Relaxed structures: FePO4

Biaxial strain was applied to FePO4 in the (11-20) plane. Positive strain is tensile. The atoms and the rest of the lattice relaxed, so that the only stress is the imposed one.

FePO4 (P3121), spin-polarized, not the ground state, relaxed in PBEsol (VASP):
{"group": "P3_121", "cell": {"a": 5.107, "c": 11.308}, "sites": [["Fe", "3a", 0, 0.4601, "2/3"], ["O", "6c", 0.1056, 0.689, 0.2698], ["O", "6c", 0.1534, 0.7408, 0.7896], ["P", "3b", 0, 0.4602, "1/6"]]}

FePO4 (P3121), -0.5% biaxial strain in the (11-20) plane, spin-polarized, not the ground state, relaxed in PBEsol (VASP):
{"group": "C2", "cell": {"a": 8.801, "b": 5.118, "c": 11.252, "beta": 90.0}, "sites": [["Fe", "2a", 0, 0.5407, 0], ["Fe", "4c", 0.2292, 0.2293, 0.333], ["O", "4c", 0.0509, 0.3646, 0.3957], ["O", "4c", 0.0744, 0.3362, 0.8758], ["O", "4c", 0.1311, 0.7171, 0.5425], ["O", "4c", 0.1574, 0.7387, 0.0623], ["O", "4c", 0.2052, 0.9473, 0.7893], ["O", "4c", 0.2075, 0.8964, 0.27], ["P", "2b", 0, 0.5404, 0.5], ["P", "4c", 0.229, 0.2298, 0.8331]]}

FePO4 (P3121), -1% biaxial strain in the (11-20) plane, spin-polarized, not the ground state, relaxed in PBEsol (VASP):
{"group": "C2", "cell": {"a": 8.757, "b": 5.132, "c": 11.195, "beta": 90.0}, "sites": [["Fe", "2a", 0, 0.5414, 0], ["Fe", "4c", 0.2283, 0.2285, 0.3327], ["O", "4c", 0.0492, 0.3654, 0.3947], ["O", "4c", 0.0722, 0.3364, 0.8747], ["O", "4c", 0.1325, 0.7169, 0.5413], ["O", "4c", 0.1592, 0.7385, 0.0611], ["O", "4c", 0.2041, 0.9478, 0.789], ["O", "4c", 0.2068, 0.8958, 0.2702], ["P", "2b", 0, 0.5407, 0.5], ["P", "4c", 0.228, 0.2296, 0.8329]]}

FePO4 (P3121), -1.5% biaxial strain in the (11-20) plane, spin-polarized, not the ground state, relaxed in PBEsol (VASP):
{"group": "C2", "cell": {"a": 8.713, "b": 5.148, "c": 11.139, "beta": 90.0}, "sites": [["Fe", "2a", 0, 0.542, 0], ["Fe", "4c", 0.2275, 0.2278, 0.3323], ["O", "4c", 0.0475, 0.3661, 0.3936], ["O", "4c", 0.0701, 0.3366, 0.8736], ["O", "4c", 0.1338, 0.7165, 0.5402], ["O", "4c", 0.1609, 0.7382, 0.0599], ["O", "4c", 0.203, 0.9485, 0.7887], ["O", "4c", 0.206, 0.8953, 0.2703], ["P", "2b", 0, 0.541, 0.5], ["P", "4c", 0.227, 0.2294, 0.8327]]}

FePO4 (P3121), -1.5% biaxial strain in the (11-20) plane, other dimensions held, spin-polarized, not the ground state, relaxed in PBEsol (VASP):
{"group": "C2", "cell": {"a": 8.713, "b": 5.107, "c": 11.139, "beta": 90.0}, "sites": [["Fe", "2a", 0, 0.5437, 0], ["Fe", "4c", 0.2272, 0.2273, 0.3326], ["O", "4c", 0.0471, 0.3671, 0.3935], ["O", "4c", 0.0697, 0.337, 0.8733], ["O", "4c", 0.1339, 0.7204, 0.54], ["O", "4c", 0.1611, 0.741, 0.0599], ["O", "4c", 0.203, 0.9437, 0.7906], ["O", "4c", 0.2065, 0.8916, 0.2714], ["P", "2b", 0, 0.5434, 0.5], ["P", "4c", 0.2266, 0.2283, 0.8329]]}
